NaNb4O5F (P4/mmm)

NaNb4O5F was built from KNb4O5F (P4/mmm) by replacing K by Na.

How was it computed?
Structure relaxed by r2SCAN in the program VASP. Relaxed separately: the machine-learned potential SevenNet-l3i5.

Computing times, on virtual CPUs of a shared Intel Xeon server
Method | k-points | One run
r2SCAN (VASP) | 8×8×4 | 4.1 min on 4 CPUs
SCAN (VASP) | 8×8×4 | 13 min on 2 CPUs
SevenNet-l3i5 | n/a | under 1 s on 1 CPU
One run is the wall time to compute the 11-atom cell from scratch, at fixed geometry with those k-points, plus any analysis of its bands, orbitals and charges, which differs between methods.

The density of states is a broadened average over interpolated bands, and can be 20% or more from the value at the Fermi level itself. The k-mesh alone can make changes of about 3% in the density of states, so its trend here is hardly resolved.

Where are the atoms?
The crystal is tetragonal (P4/mmm). Its primitive cell in extended XYZ format, in Å:
11
Lattice="4.1538 0 0 0 0 -4.1538 0 8.2373 0" pbc="T T T"
O 0 2.112 -2.077
O 0 6.125 -2.077
O 2.077 2.112 0
O 0 0 0
O 2.077 6.125 0
F 2.077 4.119 -2.077
Na 0 4.119 0
Nb 2.077 1.981 -2.077
Nb 2.077 6.256 -2.077
Nb 2.077 0 0
Nb 0 0 -2.077

What does the calculation predict?
Method | Formation energy (eV/atom) | Volume per atom (Å³) | Bulk modulus (GPa) | Density of states within 0.4 eV of E_F (states/eV per atom)
r2SCAN | −2.527 | 12.92 | n/a | 0.20
SevenNet-l3i5 | −2.213 | 13.45 | 148 | n/a

It has no band gap in r2SCAN, and the states at the Fermi level are mainly Nb d.

What is known of its stability?
At 0 K, SevenNet-l3i5 finds it unstable, with imaginary vibration at the zone centre (down to 91i cm⁻¹).